Orthorhombic HfTaNb2C4 from first principles

The starting structure is that of TaC (Fm-3m), with 1/2 of the Ta replaced by Nb and 1/4 of the Ta replaced by Hf in one ordered arrangement.

How was it computed?
VASP relaxed the cell in r2SCAN, with PBE PAW potentials (C, Nb_sv, Hf_pv, Ta_pv), a 520 eV cutoff, Gaussian smearing of 0.1 eV. A copy was also relaxed with PBE (VASP) and the machine-learned potential MACE-MPA-0.

Computing times, on virtual CPUs of a shared server
Method | k-points | One run
r2SCAN (VASP) | 7×7×11 | not given
r2SCAN (GPAW) | 7×7×11 | 2.8 min on 8 CPUs
PBE (VASP) | 7×7×11 | not given
MS2 (GPAW) | 7×7×11 | 3.2 min on 8 CPUs
MACE-MPA-0 | n/a | under 1 s on 1 CPU
One run is the wall time to compute the 8-atom cell from scratch, at fixed geometry with those k-points, plus any analysis of its bands, orbitals and charges, which differs between methods.

The density of states is a broadened average over interpolated bands, and can be 20% or more from the value at the Fermi level itself. The formation energy's elemental references include diamond-cubic C. The k-mesh alone can make changes of about 3% in the density of states, so its trend here is hardly resolved.

Where are the atoms?
{"space_group": "Cmmm (No. 65)", "abc_angstrom": [6.382, 9.03, 3.187], "angles": [90, 90, 90], "sites": [["C", "4i", 0, 0.2472, 0], ["C", "4h", 0.2443, 0, 0.5], ["Nb", "4f", 0.25, 0.25, 0.5], ["Hf", "2b", 0, 0.5, 0], ["Ta", "2a", 0, 0, 0]]}

What does the calculation predict?
Formation energy (eV/atom): r2SCAN gives −0.848, PBE gives −0.743, MACE-MPA-0 gives −0.725
Volume per atom (Å³): r2SCAN gives 11.48, PBE gives 11.53, MACE-MPA-0 gives 11.59
Bulk modulus (GPa): PBE gives 292, MACE-MPA-0 gives 332
Density of states at E_F (states/eV per atom): r2SCAN gives 0.31, PBE gives 0.33
Shear modulus (GPa): PBE gives 206, MACE-MPA-0 gives 204
Debye temperature from elasticity (K): PBE gives 639, MACE-MPA-0 gives 640

It has no band gap in r2SCAN.

What is known of its stability?
At 0 K, MACE-MPA-0 finds no imaginary vibration in a supercell of 16 atoms.